Relaxed structures: NbCr3Al2C2

Biaxial strain was applied to NbCr3Al2C2 in the (0001) plane. Positive strain is tensile. Indices refer to the conventional cell of the ordered crystal (P3m1). The atoms and the rest of the lattice relaxed, so that the only stress is the imposed one.

NbCr3Al2C2 (P3m1), relaxed in HISS (our DFT code):
{"group": "P3m1", "cell": {"a": 2.886, "c": 12.707}, "sites": [["Al", "1a", 0, 0, 0.6555], ["Al", "1b", "1/3", "2/3", 0.1799], ["C", "1c", "2/3", "1/3", 0.4175], ["C", "1c", "2/3", "1/3", 0.8893], ["Cr", "1a", 0, 0, 0.3377], ["Cr", "1b", "1/3", "2/3", 0.4982], ["Cr", "1b", "1/3", "2/3", 0.8151], ["Nb", "1a", 0, 0, 0.9972]]}

NbCr3Al2C2 (P3m1), -1% biaxial strain in the (0001) plane, relaxed in r2SCAN (our DFT code):
{"group": "P3m1", "cell": {"a": 2.875, "c": 13.057}, "sites": [["Al", "1a", 0, 0, 0.6553], ["Al", "1b", "1/3", "2/3", 0.1788], ["C", "1c", "2/3", "1/3", 0.4163], ["C", "1c", "2/3", "1/3", 0.8921], ["Cr", "1a", 0, 0, 0.3361], ["Cr", "1b", "1/3", "2/3", 0.4965], ["Cr", "1b", "1/3", "2/3", 0.8158], ["Nb", "1a", 0, 0, 0.9995]]}

NbCr3Al2C2 (P3m1), -1% biaxial strain in the (0001) plane, relaxed in PBEsol (VASP):
{"group": "P3m1", "cell": {"a": 2.866, "c": 12.987}, "sites": [["Al", "1a", 0, 0, 0.6555], ["Al", "1b", "1/3", "2/3", 0.1783], ["C", "1c", "2/3", "1/3", 0.4162], ["C", "1c", "2/3", "1/3", 0.8929], ["Cr", "1a", 0, 0, 0.3361], ["Cr", "1b", "1/3", "2/3", 0.4962], ["Cr", "1b", "1/3", "2/3", 0.816], ["Nb", "1a", 0, 0, 0.9989]]}

NbCr3Al2C2 (P3m1), -1% biaxial strain in the (0001) plane, relaxed in HSE06 (our DFT code):
{"group": "P3m1", "cell": {"a": 2.869, "c": 12.858}, "sites": [["Al", "1a", 0, 0, 0.6551], ["Al", "1b", "1/3", "2/3", 0.1798], ["C", "1c", "2/3", "1/3", 0.4171], ["C", "1c", "2/3", "1/3", 0.8904], ["Cr", "1a", 0, 0, 0.3369], ["Cr", "1b", "1/3", "2/3", 0.4979], ["Cr", "1b", "1/3", "2/3", 0.8152], ["Nb", "1a", 0, 0, 0.9979]]}

NbCr3Al2C2 (P3m1), -1% biaxial strain in the (0001) plane, relaxed in HISS (our DFT code):
{"group": "P3m1", "cell": {"a": 2.857, "c": 12.793}, "sites": [["Al", "1a", 0, 0, 0.6553], ["Al", "1b", "1/3", "2/3", 0.18], ["C", "1c", "2/3", "1/3", 0.4174], ["C", "1c", "2/3", "1/3", 0.8892], ["Cr", "1a", 0, 0, 0.3375], ["Cr", "1b", "1/3", "2/3", 0.4983], ["Cr", "1b", "1/3", "2/3", 0.8149], ["Nb", "1a", 0, 0, 0.9976]]}

NbCr3Al2C2 (P3m1), -2% biaxial strain in the (0001) plane, relaxed in r2SCAN (our DFT code):
{"group": "P3m1", "cell": {"a": 2.846, "c": 13.144}, "sites": [["Al", "1a", 0, 0, 0.6551], ["Al", "1b", "1/3", "2/3", 0.1789], ["C", "1c", "2/3", "1/3", 0.4163], ["C", "1c", "2/3", "1/3", 0.892], ["Cr", "1a", 0, 0, 0.3358], ["Cr", "1b", "1/3", "2/3", 0.4968], ["Cr", "1b", "1/3", "2/3", 0.8153], ["Nb", "1a", 0, 0, 0]]}

NbCr3Al2C2 (P3m1), -2% biaxial strain in the (0001) plane, relaxed in PBEsol (VASP):
{"group": "P3m1", "cell": {"a": 2.837, "c": 13.075}, "sites": [["Al", "1a", 0, 0, 0.6555], ["Al", "1b", "1/3", "2/3", 0.1785], ["C", "1c", "2/3", "1/3", 0.4162], ["C", "1c", "2/3", "1/3", 0.8929], ["Cr", "1a", 0, 0, 0.3357], ["Cr", "1b", "1/3", "2/3", 0.4967], ["Cr", "1b", "1/3", "2/3", 0.8155], ["Nb", "1a", 0, 0, 0.9994]]}

NbCr3Al2C2 (P3m1), -2% biaxial strain in the (0001) plane, relaxed in HSE06 (our DFT code):
{"group": "P3m1", "cell": {"a": 2.84, "c": 12.954}, "sites": [["Al", "1a", 0, 0, 0.6548], ["Al", "1b", "1/3", "2/3", 0.1801], ["C", "1c", "2/3", "1/3", 0.4169], ["C", "1c", "2/3", "1/3", 0.8905], ["Cr", "1a", 0, 0, 0.3366], ["Cr", "1b", "1/3", "2/3", 0.4978], ["Cr", "1b", "1/3", "2/3", 0.815], ["Nb", "1a", 0, 0, 0.9986]]}

NbCr3Al2C2 (P3m1), -2% biaxial strain in the (0001) plane, relaxed in HISS (our DFT code):
{"group": "P3m1", "cell": {"a": 2.828, "c": 12.89}, "sites": [["Al", "1a", 0, 0, 0.655], ["Al", "1b", "1/3", "2/3", 0.1803], ["C", "1c", "2/3", "1/3", 0.4173], ["C", "1c", "2/3", "1/3", 0.8892], ["Cr", "1a", 0, 0, 0.3373], ["Cr", "1b", "1/3", "2/3", 0.4983], ["Cr", "1b", "1/3", "2/3", 0.8146], ["Nb", "1a", 0, 0, 0.9982]]}

NbCr3Al2C2 (P3m1), -3% biaxial strain in the (0001) plane, relaxed in r2SCAN (our DFT code):
{"group": "P3m1", "cell": {"a": 2.817, "c": 13.23}, "sites": [["Al", "1a", 0, 0, 0.655], ["Al", "1b", "1/3", "2/3", 0.1792], ["C", "1c", "2/3", "1/3", 0.4163], ["C", "1c", "2/3", "1/3", 0.8919], ["Cr", "1a", 0, 0, 0.3355], ["Cr", "1b", "1/3", "2/3", 0.4972], ["Cr", "1b", "1/3", "2/3", 0.8147], ["Nb", "1a", 0, 0, 0.0005]]}

NbCr3Al2C2 (P3m1), -3% biaxial strain in the (0001) plane, relaxed in PBEsol (VASP):
{"group": "P3m1", "cell": {"a": 2.808, "c": 13.164}, "sites": [["Al", "1a", 0, 0, 0.6554], ["Al", "1b", "1/3", "2/3", 0.1786], ["C", "1c", "2/3", "1/3", 0.4162], ["C", "1c", "2/3", "1/3", 0.8928], ["Cr", "1a", 0, 0, 0.3353], ["Cr", "1b", "1/3", "2/3", 0.4971], ["Cr", "1b", "1/3", "2/3", 0.8149], ["Nb", "1a", 0, 0, 0.9999]]}

NbCr3Al2C2 (P3m1), -3% biaxial strain in the (0001) plane, relaxed in HSE06 (our DFT code):
{"group": "P3m1", "cell": {"a": 2.811, "c": 13.047}, "sites": [["Al", "1a", 0, 0, 0.6546], ["Al", "1b", "1/3", "2/3", 0.1802], ["C", "1c", "2/3", "1/3", 0.4168], ["C", "1c", "2/3", "1/3", 0.8906], ["Cr", "1a", 0, 0, 0.3363], ["Cr", "1b", "1/3", "2/3", 0.4978], ["Cr", "1b", "1/3", "2/3", 0.8148], ["Nb", "1a", 0, 0, 0.9993]]}

NbCr3Al2C2 (P3m1), -3% biaxial strain in the (0001) plane, relaxed in HISS (our DFT code):
{"group": "P3m1", "cell": {"a": 2.799, "c": 12.981}, "sites": [["Al", "1a", 0, 0, 0.6547], ["Al", "1b", "1/3", "2/3", 0.1806], ["C", "1c", "2/3", "1/3", 0.4173], ["C", "1c", "2/3", "1/3", 0.8893], ["Cr", "1a", 0, 0, 0.337], ["Cr", "1b", "1/3", "2/3", 0.4983], ["Cr", "1b", "1/3", "2/3", 0.8143], ["Nb", "1a", 0, 0, 0.9989]]}

NbCr3Al2C2 (P3m1), -3% biaxial strain in the (0001) plane, other dimensions held, relaxed in r2SCAN (our DFT code):
{"group": "P3m1", "cell": {"a": 2.817, "c": 12.97}, "sites": [["Al", "1a", 0, 0, 0.6551], ["Al", "1b", "1/3", "2/3", 0.1791], ["C", "1c", "2/3", "1/3", 0.4164], ["C", "1c", "2/3", "1/3", 0.8917], ["Cr", "1a", 0, 0, 0.3349], ["Cr", "1b", "1/3", "2/3", 0.4981], ["Cr", "1b", "1/3", "2/3", 0.8139], ["Nb", "1a", 0, 0, 0.0011]]}

NbCr3Al2C2 (P3m1), -3% biaxial strain in the (0001) plane, other dimensions held, relaxed in PBEsol (VASP):
{"group": "P3m1", "cell": {"a": 2.808, "c": 12.897}, "sites": [["Al", "1a", 0, 0, 0.6554], ["Al", "1b", "1/3", "2/3", 0.1786], ["C", "1c", "2/3", "1/3", 0.4163], ["C", "1c", "2/3", "1/3", 0.8926], ["Cr", "1a", 0, 0, 0.3347], ["Cr", "1b", "1/3", "2/3", 0.498], ["Cr", "1b", "1/3", "2/3", 0.814], ["Nb", "1a", 0, 0, 0.0006]]}

NbCr3Al2C2 (P3m1), -3% biaxial strain in the (0001) plane, other dimensions held, relaxed in HSE06 (our DFT code):
{"group": "P3m1", "cell": {"a": 2.811, "c": 12.768}, "sites": [["Al", "1a", 0, 0, 0.6548], ["Al", "1b", "1/3", "2/3", 0.1801], ["C", "1c", "2/3", "1/3", 0.4171], ["C", "1c", "2/3", "1/3", 0.8902], ["Cr", "1a", 0, 0, 0.3358], ["Cr", "1b", "1/3", "2/3", 0.499], ["Cr", "1b", "1/3", "2/3", 0.8135], ["Nb", "1a", 0, 0, 0.9997]]}

NbCr3Al2C2 (P3m1), -3% biaxial strain in the (0001) plane, other dimensions held, relaxed in HISS (our DFT code):
{"group": "P3m1", "cell": {"a": 2.799, "c": 12.707}, "sites": [["Al", "1a", 0, 0, 0.655], ["Al", "1b", "1/3", "2/3", 0.1804], ["C", "1c", "2/3", "1/3", 0.4175], ["C", "1c", "2/3", "1/3", 0.889], ["Cr", "1a", 0, 0, 0.3365], ["Cr", "1b", "1/3", "2/3", 0.4994], ["Cr", "1b", "1/3", "2/3", 0.8132], ["Nb", "1a", 0, 0, 0.9994]]}
